Relaxed structures: Sn5GeSi4

Biaxial strain was applied to Sn5GeSi4 in the (11-20) plane. Positive strain is tensile. Indices refer to the conventional cell of the ordered crystal (R3m). The atoms and the rest of the lattice relaxed, so that the only stress is the imposed one.

Sn5GeSi4 (R3m), relaxed in PBEsol:
{"group": "R3m", "cell": {"a": 4.216, "c": 52.771}, "sites": [["Ge", "3a", 0, 0, 0.503], ["Si", "3a", 0, 0, 0.1572], ["Si", "3a", 0, 0, 0.3481], ["Si", "3a", 0, 0, 0.5488], ["Si", "3a", 0, 0, 0.8933], ["Sn", "3a", 0, 0, 0.1082], ["Sn", "3a", 0, 0, 0.2993], ["Sn", "3a", 0, 0, 0.6981], ["Sn", "3a", 0, 0, 0.7513], ["Sn", "3a", 0, 0, 0.9425]]}

Sn5GeSi4 (R3m), -2% biaxial strain in the (11-20) plane, relaxed in PBEsol:
{"group": "Cm", "cell": {"a": 7.153, "b": 4.296, "c": 17.403, "beta": 97.87}, "sites": [["Ge", "2a", 0.4967, 0, 0.4916], ["Si", "2a", 0.1026, 0, 0.3209], ["Si", "2a", 0.154, 0.5, 0.9551], ["Si", "2a", 0.3459, 0.5, 0.5275], ["Si", "2a", 0.4503, 0, 0.3529], ["Sn", "2a", 0.0604, 0, 0.1722], ["Sn", "2a", 0.1968, 0.5, 0.1026], ["Sn", "2a", 0.2535, 0, 0.7454], ["Sn", "2a", 0.2995, 0, 0.9061], ["Sn", "2a", 0.39, 0.5, 0.6758]]}

Sn5GeSi4 (R3m), -1% biaxial strain in the (11-20) plane, relaxed in PBEsol:
{"group": "Cm", "cell": {"a": 7.226, "b": 4.257, "c": 17.581, "beta": 97.87}, "sites": [["Ge", "2a", 0.4966, 0, 0.4912], ["Si", "2a", 0.1049, 0, 0.3205], ["Si", "2a", 0.1529, 0.5, 0.9555], ["Si", "2a", 0.3442, 0.5, 0.5278], ["Si", "2a", 0.4512, 0, 0.3532], ["Sn", "2a", 0.0587, 0, 0.1725], ["Sn", "2a", 0.1984, 0.5, 0.1024], ["Sn", "2a", 0.2512, 0, 0.7456], ["Sn", "2a", 0.3006, 0, 0.9058], ["Sn", "2a", 0.391, 0.5, 0.6755]]}

Sn5GeSi4 (R3m), +1% biaxial strain in the (11-20) plane, relaxed in PBEsol:
{"group": "Cm", "cell": {"a": 7.372, "b": 4.179, "c": 17.936, "beta": 97.87}, "sites": [["Ge", "2a", 0.0027, 0.5, 0.5094], ["Si", "2a", 0.0491, 0.5, 0.6461], ["Si", "2a", 0.1584, 0, 0.4712], ["Si", "2a", 0.349, 0, 0.0439], ["Si", "2a", 0.392, 0.5, 0.6806], ["Sn", "2a", 0.1074, 0, 0.3247], ["Sn", "2a", 0.1972, 0.5, 0.0945], ["Sn", "2a", 0.2535, 0.5, 0.2538], ["Sn", "2a", 0.2972, 0, 0.8983], ["Sn", "2a", 0.4434, 0.5, 0.8275]]}

Sn5GeSi4 (R3m), +2% biaxial strain in the (11-20) plane, relaxed in PBEsol:
10
Lattice="0.5101 -3.6876 -2.073 -0.0003 0 -4.1461 18.1137 0.0015 0.0011" pbc="T T T"
Ge 9.74 -3.67 -4.146
Si 12.16 -3.325 -4.145
Sn 2.02 -2.238 -4.147
Sn 4.843 -1.806 -4.145
Si 12.447 -0.801 -4.145
Sn 15.043 -0.406 -4.145
Sn 6.287 -2.904 -2.072
Si 8.877 -2.515 -2.073
Sn 16.484 -1.504 -2.072
Si 0.943 -1.106 -2.073

Sn5GeSi4 (R3m), +2% biaxial strain in the (11-20) plane, other dimensions held, relaxed in PBEsol:
{"group": "Cm", "cell": {"a": 7.445, "b": 4.215, "c": 18.114, "beta": 97.87}, "sites": [["Ge", "2a", 0.4975, 0, 0.4906], ["Si", "2a", 0.1075, 0, 0.3182], ["Si", "2a", 0.151, 0.5, 0.9561], ["Si", "2a", 0.3423, 0.5, 0.5298], ["Si", "2a", 0.4512, 0, 0.3541], ["Sn", "2a", 0.0558, 0, 0.1715], ["Sn", "2a", 0.2024, 0.5, 0.1017], ["Sn", "2a", 0.2466, 0, 0.7461], ["Sn", "2a", 0.3029, 0, 0.9057], ["Sn", "2a", 0.3931, 0.5, 0.6761]]}
